Relaxed structures: SnPtSSe3

In SnPtSSe3, one Se atom in 12 (site 1 of 3) was replaced by P, As or Sb. All runs used one cell of 24 atoms, in which the atoms and the lattice relaxed.

As substituting for Se (site 1 of 3) in SnPtSSe3 (P3m1), 1 in 12, relaxed in PBE+D3(BJ):
{"group": "P3m1", "cell": {"a": 7.588, "c": 10.348}, "sites": [["As", "1a", 0, 0, 0.8736], ["Pt", "1b", "1/3", "2/3", 0.9902], ["Pt", "3d", 0.3345, 0.1673, 0.9902], ["S", "1c", "2/3", "1/3", 0.6499], ["S", "3d", 0.1621, 0.3241, 0.6552], ["Se", "1a", 0, 0, 0.3555], ["Se", "1c", "2/3", "1/3", 0.126], ["Se", "3d", 0.0045, 0.5022, 0.3581], ["Se", "3d", 0.1653, 0.3306, 0.1103], ["Se", "3d", 0.501, 0.002, 0.8708], ["Sn", "1b", "1/3", "2/3", 0.5192], ["Sn", "3d", 0.3331, 0.1665, 0.5104]]}

Sb substituting for Se (site 1 of 3) in SnPtSSe3 (P3m1), 1 in 12, relaxed in PBE+D3(BJ):
{"group": "P3m1", "cell": {"a": 7.635, "c": 10.341}, "sites": [["Pt", "1b", "1/3", "2/3", 0.9928], ["Pt", "3d", 0.3404, 0.1702, 0.9948], ["S", "1c", "2/3", "1/3", 0.6478], ["S", "3d", 0.1616, 0.3231, 0.6535], ["Sb", "1a", 0, 0, 0.8581], ["Se", "1a", 0, 0, 0.3542], ["Se", "1c", "2/3", "1/3", 0.1371], ["Se", "3d", 0.004, 0.502, 0.3557], ["Se", "3d", 0.1652, 0.3303, 0.1114], ["Se", "3d", 0.5017, 0.0033, 0.875], ["Sn", "1b", "1/3", "2/3", 0.515], ["Sn", "3d", 0.3339, 0.167, 0.5079]]}
